Relaxed structures: NbMo

Shear strain was applied to NbMo between [010] and [100]. The strain is the decrease of the right angle between them, in hundredths of a radian. Indices refer to the conventional cell of the ordered crystal (Cmmm). On the cubic axes of the simpler crystal in which Nb and Mo aren't told apart, [010] is of the type <110> and [100] is of the type <100>. Only the atoms relaxed in the strained cells.

NbMo (Cmmm), +0.75% shear strain between [010] and [100], relaxed in PBE (VASP):
{"group": "P2/m", "cell": {"a": 2.798, "b": 4.527, "c": 2.818, "beta": 109.83}, "sites": [["Mo", "1h", 0.5, 0.5, 0.5], ["Nb", "1a", 0, 0, 0]]}

NbMo (Cmmm), +1.5% shear strain between [010] and [100], relaxed in PBE (VASP):
{"group": "P2/m", "cell": {"a": 2.788, "b": 4.527, "c": 2.828, "beta": 109.83}, "sites": [["Mo", "1h", 0.5, 0.5, 0.5], ["Nb", "1a", 0, 0, 0]]}

NbMo (Cmmm), +2.25% shear strain between [010] and [100], relaxed in PBE (VASP):
{"group": "P2/m", "cell": {"a": 2.778, "b": 4.527, "c": 2.838, "beta": 109.84}, "sites": [["Mo", "1h", 0.5, 0.5, 0.5], ["Nb", "1a", 0, 0, 0]]}
